Relaxed structures: MgFe2O4

In MgFe2O4, one Fe atom in 8 was replaced by Ti or Sn. All runs used one cell of 28 atoms, in which the atoms and the lattice relaxed.

MgFe2O4 (P2/m), spin-polarized, relaxed in PBEsol:
{"group": "P2/m", "cell": {"a": 5.176, "b": 3.062, "c": 5.207, "beta": 113.01}, "sites": [["Fe", "2n", 0.3516, 0.5, 0.6456], ["Mg", "1a", 0, 0, 0], ["O", "2m", 0.2419, 0, 0.757], ["O", "2n", 0.2513, 0.5, 0.2513]]}

MgFe2O4 (P2/m), spin-polarized, relaxed in r2SCAN:
{"group": "P2/m", "cell": {"a": 5.232, "b": 3.086, "c": 5.25, "beta": 113.99}, "sites": [["Fe", "2n", 0.3481, 0.5, 0.6507], ["Mg", "1a", 0, 0, 0], ["O", "2m", 0.2372, 0, 0.7622], ["O", "2n", 0.2554, 0.5, 0.2556]]}

Ti substituting for Fe in MgFe2O4 (P2/m), 1 in 8, spin-polarized, relaxed in PBEsol:
28
Lattice="0.8397 -6.112 0.4596 5.2544 3.8106 -0.5612 -0.0491 3.7545 8.3808" pbc="T T T"
Mg 5.254 3.803 -0.553
Mg 5.672 0.763 -0.324
O 4.473 -0.961 -0.129
O 2.044 -4.396 0.265
Fe 2.673 2.008 1.007
Fe 3.119 -1.045 1.23
O 0.094 0.128 2.066
O 2.941 0.557 2.057
O 0.503 -2.849 2.289
O 3.361 -2.495 2.286
Fe 5.592 2.529 2.593
Fe 5.997 -0.54 2.683
Mg 2.604 3.782 3.912
O 4.233 2.444 3.952
Mg 3.024 0.728 4.142
O 4.665 -0.607 4.229
O 1.386 2.068 4.154
O 1.818 -0.989 4.346
Ti 0.038 1.978 5.421
Fe 0.458 -1.077 5.663
O 2.686 3.95 6.014
O 5.53 4.371 5.968
O 3.106 0.899 6.243
O 5.958 1.253 6.203
Fe 2.959 2.504 7.073
Fe 3.337 -0.558 7.298
O 3.971 5.844 8.01
O 1.601 2.418 8.408

Ti substituting for Fe in MgFe2O4 (P2/m), 1 in 8, spin-polarized, relaxed in r2SCAN:
28
Lattice="0.8447 -6.1487 0.4624 5.2429 3.8286 -0.5502 -0.0282 3.7848 8.4968" pbc="T T T"
Mg 5.238 3.816 -0.539
Mg 5.657 0.767 -0.31
Fe 2.647 2.02 1.079
Fe 3.119 -1.049 1.291
O 0.1 0.12 2.041
O 2.946 0.56 2.148
O 0.509 -2.863 2.265
O 3.367 -2.502 2.378
Fe 0.349 -1.291 3.142
Fe 0.77 -4.374 3.262
O 4.271 2.465 4.029
Mg 2.613 3.81 3.986
Mg 3.036 0.733 4.217
O 1.399 2.086 4.241
O 4.682 -0.607 4.319
O 1.797 -0.995 4.425
Ti 0.051 1.995 5.491
Fe 0.47 -1.076 5.781
O 2.7 3.976 6.065
O 3.122 0.903 6.296
O 0.294 0.579 6.626
O 0.727 -2.574 6.863
Fe 2.97 2.52 7.141
Fe 3.356 -0.559 7.377
O 3.951 5.88 8.143
O 4.414 2.811 8.371
O 1.644 2.442 8.524
O 2.029 -0.637 8.759

Sn substituting for Fe in MgFe2O4 (P2/m), 1 in 8, spin-polarized, relaxed in PBEsol:
28
Lattice="0.8475 -6.1691 0.4639 5.2285 3.8355 -0.5721 -0.0642 3.7886 8.4737" pbc="T T T"
Mg 5.229 3.845 -0.524
Mg 5.654 0.749 -0.292
O 4.441 -0.977 -0.09
O 2.063 -4.433 0.311
Fe 2.705 2.027 1.007
Fe 3.074 -1.064 1.241
O 5.321 3.947 1.519
O 5.729 0.976 1.742
O 2.925 0.555 2.051
O 3.348 -2.527 2.283
Fe 5.969 -0.562 2.64
Fe 5.56 2.541 2.619
O 4.19 2.454 3.965
O 1.359 2.076 4.113
O 4.665 -0.624 4.19
Mg 3.011 0.724 4.154
Mg 3.434 -2.357 4.385
O 1.828 -1.001 4.363
Sn 0.058 2.012 5.643
Fe 0.454 -1.091 5.671
O 2.652 3.979 6.068
O 5.511 4.248 6.161
O 3.076 0.899 6.3
O 5.9 1.422 6.373
Fe 2.962 2.524 7.136
Fe 3.282 -0.575 7.37
O 3.946 5.889 8.062
O 1.57 2.432 8.466
